Relaxed structures: ScCoP

Films of ScCoP with (010) faces were cut to different thicknesses. Each has the bulk's composition, and bare surfaces. The in-plane lattice was held at the bulk's, and all atoms relaxed.

ScCoP (Pnma), relaxed in r2SCAN+rVV10:
{"group": "Pnma", "cell": {"a": 6.233, "b": 3.727, "c": 6.92}, "sites": [["Co", "4c", 0.1456, 0.25, 0.4389], ["P", "4c", 0.2198, 0.75, 0.6134], ["Sc", "4c", 0.0156, 0.25, 0.8142]]}

The (010) surface of ScCoP (Pnma), 3.7 Å film, relaxed in r2SCAN:
12
Lattice="6.9377 0 0 0 6.2486 0 0 0 14.8541" pbc="T T F"
P 1.024 1.959 6.411
P 2.444 5.083 6.411
Sc 5.846 0.004 6.465
Sc 4.56 3.128 6.465
Co 2.898 0.981 6.999
Co 0.571 4.105 6.999
Co 6.367 2.144 7.855
Co 4.04 5.268 7.855
P 4.493 1.165 8.443
Sc 2.377 3.12 8.389
P 5.913 4.29 8.443
Sc 1.091 6.245 8.389

The (010) surface of ScCoP (Pnma), 3.7 Å film, relaxed in PBEsol:
12
Lattice="6.9026 0 0 0 6.1957 0 0 0 14.8541" pbc="T T F"
P 1.018 1.935 6.398
P 2.433 5.033 6.398
Sc 5.801 0.004 6.472
Sc 4.553 3.102 6.472
Co 2.896 0.977 6.984
Co 0.555 4.075 6.984
Co 6.347 2.12 7.87
Co 4.007 5.218 7.87
Sc 2.35 3.094 8.382
Sc 1.101 6.192 8.382
P 4.469 1.163 8.456
P 5.885 4.261 8.456

The (010) surface of ScCoP (Pnma), 3.7 Å film, relaxed in r2SCAN+rVV10:
12
Lattice="6.9207 0 0 0 6.2324 0 0 0 14.8541" pbc="T T F"
P 1.023 1.955 6.407
P 2.438 5.071 6.407
Sc 5.832 0.004 6.46
Sc 4.549 3.121 6.46
Co 2.897 0.98 6.992
Co 0.563 4.097 6.992
Co 6.357 2.136 7.863
Co 4.024 5.252 7.863
P 4.483 1.161 8.447
Sc 2.372 3.112 8.394
P 5.898 4.278 8.447
Sc 1.088 6.228 8.394

The (010) surface of ScCoP (Pnma), 5.6 Å film, relaxed in r2SCAN:
18
Lattice="6.9377 0 0 0 6.2486 0 0 0 16.7082" pbc="T T F"
Sc 5.663 0.035 6.446
P 0.736 1.812 6.435
Sc 4.744 3.159 6.446
P 2.733 4.936 6.435
Co 3.028 0.938 6.704
Co 0.44 4.062 6.704
P 4.314 1.346 8.354
Co 6.368 2.203 8.354
Sc 2.15 3.02 8.354
P 6.092 4.471 8.354
Co 4.038 5.327 8.354
Sc 1.319 6.144 8.354
Co 3.028 0.938 10.005
Co 0.44 4.062 10.005
Sc 5.663 0.035 10.262
P 0.736 1.812 10.273
Sc 4.744 3.159 10.262
P 2.733 4.936 10.273

The (010) surface of ScCoP (Pnma), 5.6 Å film, relaxed in PBEsol:
18
Lattice="6.9026 0 0 0 6.1957 0 0 0 16.7082" pbc="T T F"
P 0.762 1.793 6.442
P 2.69 4.891 6.442
Sc 5.652 0.052 6.471
Sc 4.702 3.15 6.471
Co 2.994 0.923 6.702
Co 0.457 4.021 6.702
P 4.288 1.335 8.354
Co 6.361 2.166 8.354
Sc 2.145 2.997 8.354
P 6.066 4.433 8.354
Co 3.993 5.264 8.354
Sc 1.306 6.095 8.354
Co 2.994 0.923 10.007
Co 0.457 4.021 10.007
Sc 5.652 0.052 10.237
Sc 4.702 3.15 10.237
P 0.762 1.793 10.267
P 2.69 4.891 10.267

The (010) surface of ScCoP (Pnma), 5.6 Å film, relaxed in r2SCAN+rVV10:
18
Lattice="6.9207 0 0 0 6.2324 0 0 0 16.7082" pbc="T T F"
Sc 5.647 0.03 6.44
P 0.736 1.808 6.434
Sc 4.734 3.146 6.44
P 2.725 4.924 6.434
Co 3.019 0.939 6.706
Co 0.441 4.055 6.706
P 4.308 1.343 8.354
Co 6.358 2.198 8.354
Sc 2.148 3.014 8.354
P 6.073 4.459 8.354
Co 4.023 5.314 8.354
Sc 1.312 6.131 8.354
Co 3.019 0.939 10.003
Co 0.441 4.055 10.003
Sc 5.647 0.03 10.268
P 0.736 1.808 10.274
Sc 4.734 3.146 10.268
P 2.725 4.924 10.274

The (010) surface of ScCoP (Pnma), 7.4 Å film, relaxed in r2SCAN:
24
Lattice="6.9377 0 0 0 6.2486 0 0 0 18.5622" pbc="T T F"
P 0.87 1.825 6.356
P 2.599 4.95 6.356
Sc 5.702 0.059 6.521
Sc 4.705 3.183 6.521
Co 2.895 0.867 6.675
Co 0.574 3.991 6.675
Co 6.423 2.016 8.184
Co 3.984 5.14 8.184
P 4.172 1.276 8.332
P 6.234 4.4 8.332
Sc 2.112 3.073 8.407
Sc 1.356 6.197 8.407
Sc 5.581 0.052 10.155
P 0.703 1.848 10.23
Sc 4.825 3.176 10.155
P 2.765 4.973 10.23
Co 2.954 1.108 10.378
Co 0.515 4.232 10.378
Co 6.364 2.258 11.887
Co 4.042 5.382 11.887
Sc 2.233 3.066 12.041
Sc 1.236 6.19 12.041
P 4.338 1.299 12.206
P 6.068 4.423 12.206

The (010) surface of ScCoP (Pnma), 7.4 Å film, relaxed in PBEsol:
24
Lattice="6.9026 0 0 0 6.1957 0 0 0 18.5622" pbc="T T F"
P 0.855 1.81 6.38
P 2.596 4.908 6.38
Sc 5.676 0.077 6.533
Sc 4.678 3.175 6.533
Co 2.896 0.883 6.69
Co 0.555 3.981 6.69
Co 6.401 2.04 8.227
Co 3.953 5.138 8.227
P 4.175 1.291 8.349
P 6.179 4.389 8.349
Sc 2.118 3.035 8.394
Sc 1.334 6.133 8.394
Sc 5.569 0.063 10.168
P 0.723 1.806 10.214
Sc 4.785 3.161 10.168
P 2.728 4.904 10.214
Co 2.95 1.058 10.335
Co 0.501 4.156 10.335
Co 6.347 2.215 11.872
Co 4.007 5.313 11.872
Sc 2.225 3.021 12.029
Sc 1.227 6.119 12.029
P 4.307 1.288 12.182
P 6.047 4.386 12.182

The (010) surface of ScCoP (Pnma), 7.4 Å film, relaxed in r2SCAN+rVV10:
24
Lattice="6.9207 0 0 0 6.2324 0 0 0 18.5622" pbc="T T F"
P 0.863 1.82 6.359
P 2.597 4.937 6.359
Sc 5.685 0.053 6.515
Sc 4.696 3.17 6.515
Co 2.894 0.869 6.675
Co 0.566 3.985 6.675
Co 6.409 2.016 8.193
Co 3.972 5.132 8.193
P 4.166 1.275 8.335
P 6.215 4.391 8.335
Sc 2.11 3.066 8.405
Sc 1.35 6.182 8.405
Sc 5.57 0.051 10.158
P 0.706 1.841 10.227
Sc 4.811 3.167 10.158
P 2.755 4.957 10.227
Co 2.949 1.101 10.369
Co 0.511 4.217 10.369
Co 6.355 2.247 11.887
Co 4.026 5.363 11.887
Sc 2.224 3.063 12.047
Sc 1.236 6.179 12.047
P 4.324 1.296 12.204
P 6.057 4.412 12.204

The (010) surface of ScCoP (Pnma), 9.3 Å film, relaxed in r2SCAN:
30
Lattice="6.9377 0 0 0 6.2486 0 0 0 20.4163" pbc="T T F"
Sc 5.663 0.054 6.445
P 0.774 1.827 6.399
Sc 4.744 3.178 6.445
P 2.694 4.952 6.399
Co 2.956 0.931 6.677
Co 0.512 4.056 6.677
P 4.273 1.339 8.311
Co 6.412 2.182 8.299
P 6.134 4.464 8.311
Co 3.995 5.307 8.299
Sc 2.14 3.035 8.355
Sc 1.329 6.159 8.355
Sc 5.646 0.07 10.208
Co 3.106 0.947 10.208
P 0.733 1.758 10.208
Sc 4.761 3.194 10.208
Co 0.363 4.071 10.208
P 2.735 4.882 10.208
P 4.273 1.339 12.105
Co 6.412 2.182 12.117
Sc 2.14 3.035 12.061
P 6.134 4.464 12.105
Co 3.995 5.307 12.117
Sc 1.329 6.159 12.061
Co 2.956 0.931 13.739
Co 0.512 4.056 13.739
Sc 5.663 0.054 13.972
P 0.774 1.827 14.017
Sc 4.744 3.178 13.972
P 2.694 4.952 14.017

The (010) surface of ScCoP (Pnma), 9.3 Å film, relaxed in PBEsol:
30
Lattice="6.9026 0 0 0 6.1957 0 0 0 20.4163" pbc="T T F"
P 0.793 1.807 6.424
P 2.658 4.904 6.424
Sc 5.651 0.067 6.48
Sc 4.702 3.165 6.48
Co 2.934 0.916 6.692
Co 0.518 4.014 6.692
P 4.255 1.333 8.329
Co 6.396 2.157 8.315
P 6.099 4.431 8.329
Co 3.958 5.254 8.315
Sc 2.141 3.008 8.372
Sc 1.31 6.106 8.372
Sc 5.624 0.074 10.208
Co 3.071 0.938 10.208
P 0.743 1.744 10.208
Sc 4.73 3.172 10.208
Co 0.381 4.036 10.208
P 2.708 4.841 10.208
Sc 2.141 3.008 12.044
Sc 1.31 6.106 12.044
P 4.255 1.333 12.088
Co 6.396 2.157 12.102
P 6.099 4.431 12.088
Co 3.958 5.254 12.102
Co 2.934 0.916 13.724
Co 0.518 4.014 13.724
Sc 5.651 0.067 13.937
Sc 4.702 3.165 13.937
P 0.793 1.807 13.993
P 2.658 4.904 13.993

The (010) surface of ScCoP (Pnma), 9.3 Å film, relaxed in r2SCAN+rVV10:
30
Lattice="6.9207 0 0 0 6.2324 0 0 0 20.4163" pbc="T T F"
Sc 5.642 0.044 6.442
P 0.765 1.822 6.401
Sc 4.739 3.16 6.442
P 2.696 4.939 6.401
Co 2.952 0.934 6.68
Co 0.508 4.05 6.68
P 4.265 1.337 8.317
Co 6.4 2.177 8.309
P 6.116 4.453 8.317
Co 3.981 5.294 8.309
Sc 2.136 3.029 8.353
Sc 1.324 6.145 8.353
Sc 5.635 0.071 10.208
Co 3.09 0.945 10.208
P 0.74 1.753 10.208
Sc 4.746 3.187 10.208
Co 0.37 4.061 10.208
P 2.721 4.87 10.208
P 4.265 1.337 12.1
Co 6.4 2.177 12.107
Sc 2.136 3.029 12.063
P 6.116 4.453 12.1
Co 3.981 5.294 12.107
Sc 1.324 6.145 12.063
Co 2.952 0.934 13.736
Co 0.508 4.05 13.736
Sc 5.642 0.044 13.974
P 0.765 1.822 14.015
Sc 4.739 3.16 13.974
P 2.696 4.939 14.015
